Relaxed structures: Pt2Cu

The outermost plane of Pt on both faces of a (0001) film of Pt2Cu was replaced by Ni, Pd or Au. The film has 6 atoms in its cell. They relaxed, at the in-plane lattice that an earlier step gave it.

A (0001) film of Pt2Cu, about 13 Å thick, relaxed in PBEsol:
6
Lattice="2.7095 0 0 -1.3548 2.3465 0 0 0 23.7907" pbc="T T F"
Pt 1.355 0.782 6.504
Cu 0 0 8.599
Pt 1.355 0.782 10.711
Pt 0 1.564 13.08
Cu 0 0 15.192
Pt 0 1.564 17.287

A (0001) film of Pt2Cu, about 13 Å thick, relaxed in r2SCAN:
6
Lattice="2.7095 0 0 -1.3548 2.3465 0 0 0 23.7907" pbc="T T F"
Pt 1.355 0.782 6.446
Cu 0 0 8.558
Pt 1.355 0.782 10.686
Pt 0 1.564 13.105
Cu 0 0 15.233
Pt 0 1.564 17.345

A (0001) film of Pt2Cu, about 13 Å thick, with Ni for the outermost Pt, spin-polarized, relaxed in PBEsol:
6
Lattice="2.7095 0 0 -1.3548 2.3465 0 0 0 23.8206" pbc="T T F"
Ni 1.355 0.782 6.732
Cu 0 0 8.606
Pt 1.355 0.782 10.721
Pt 0 1.564 13.1
Cu 0 0 15.215
Ni 0 1.564 17.089

A (0001) film of Pt2Cu, about 13 Å thick, with Ni for the outermost Pt, spin-polarized, relaxed in r2SCAN:
6
Lattice="2.7095 0 0 -1.3548 2.3465 0 0 0 23.8206" pbc="T T F"
Ni 1.355 0.782 6.665
Cu 0 0 8.558
Pt 1.355 0.782 10.69
Pt 0 1.564 13.13
Cu 0 0 15.262
Ni 0 1.564 17.156

A (0001) film of Pt2Cu, about 13 Å thick, with Pd for the outermost Pt, relaxed in PBEsol:
6
Lattice="2.7095 0 0 -1.3548 2.3465 0 0 0 23.8206" pbc="T T F"
Pd 1.355 0.782 6.543
Cu 0 0 8.615
Pt 1.355 0.782 10.723
Pt 0 1.564 13.098
Cu 0 0 15.205
Pd 0 1.564 17.278

A (0001) film of Pt2Cu, about 13 Å thick, with Pd for the outermost Pt, relaxed in r2SCAN:
6
Lattice="2.7095 0 0 -1.3548 2.3465 0 0 0 23.8206" pbc="T T F"
Pd 1.355 0.782 6.482
Cu 0 0 8.571
Pt 1.355 0.782 10.696
Pt 0 1.564 13.125
Cu 0 0 15.249
Pd 0 1.564 17.339

A (0001) film of Pt2Cu, about 13 Å thick, with Au for the outermost Pt, relaxed in PBEsol:
6
Lattice="2.7095 0 0 -1.3548 2.3465 0 0 0 23.8206" pbc="T T F"
Au 1.355 0.782 6.411
Cu 0 0 8.616
Pt 1.355 0.782 10.712
Pt 0 1.564 13.109
Cu 0 0 15.205
Au 0 1.564 17.41

A (0001) film of Pt2Cu, about 13 Å thick, with Au for the outermost Pt, relaxed in r2SCAN:
6
Lattice="2.7095 0 0 -1.3548 2.3465 0 0 0 23.8206" pbc="T T F"
Au 1.355 0.782 6.341
Cu 0 0 8.577
Pt 1.355 0.782 10.685
Pt 0 1.564 13.136
Cu 0 0 15.243
Au 0 1.564 17.48
